Monoclinic Ni3Au2Ag3Sn4 from first principles

This crystal was derived from Co3Au2Ag3Sn4 (P2/m; itself made from Pd3AuSn2 by substitution) by replacing Co by Ni.

Quantum ESPRESSO relaxed the cell in PBE, with GBRV 1.5 ultrasoft PBE pseudopotentials, cutoffs of 60 Ry for the orbitals and 480 Ry for the density, and Gaussian smearing of 0.1 eV. A copy was also relaxed with the machine-learned potential SevenNet-0.

Computing times, on virtual CPUs of a shared server
Method | k-points | One run
PBE (Quantum ESPRESSO) | 6×7×4 | 5.7 min on 16 CPUs
r2SCAN+rVV10 (VASP) | 6×7×4 | not given
SevenNet-0 | n/a | under 1 s on 1 CPU
One run is the wall time to compute the 12-atom cell from scratch, at fixed geometry with those k-points, plus any analysis of its bands, orbitals and charges, which differs between methods.

A machine-learned potential finds that this structure, once disturbed, distorts and gains at least 11 meV per atom. The density of states is a broadened average over interpolated bands, and can be 20% or more from the value at the Fermi level itself. The properties listed below are for a state with no moment on Ni.

data_Ni3Au2Ag3Sn4
_symmetry_space_group_name_H-M 'P2/m'
_symmetry_Int_Tables_number 10
_cell_length_a 6.326
_cell_length_b 4.224
_cell_length_c 8.41
_cell_angle_alpha 90
_cell_angle_beta 102.54
_cell_angle_gamma 90
loop_
_atom_site_label
_atom_site_fract_x
_atom_site_fract_y
_atom_site_fract_z
Ni1 0.441 0 0.18
Ni2 0 0.5 0
Ag1 0.2624 0.5 0.6497
Ag2 0 0 0.5
Sn1 0.2512 0.5 0.2898
Sn2 0.8301 0 0.1177
Au1 0.5 0 0.5
Au2 0.5 0.5 0

Formation energy (eV/atom): PBE gives −0.023, SevenNet-0 gives −0.071
Volume per atom (Å³): PBE gives 18.28, SevenNet-0 gives 18.01
Bulk modulus (GPa): SevenNet-0 gives 81
Density of states within 0.4 eV of E_F (states/eV per atom): PBE gives 0.41

It has no band gap in PBE.

At 0 K, SevenNet-0 finds it unstable, with imaginary vibration at the zone centre (down to 50i cm⁻¹).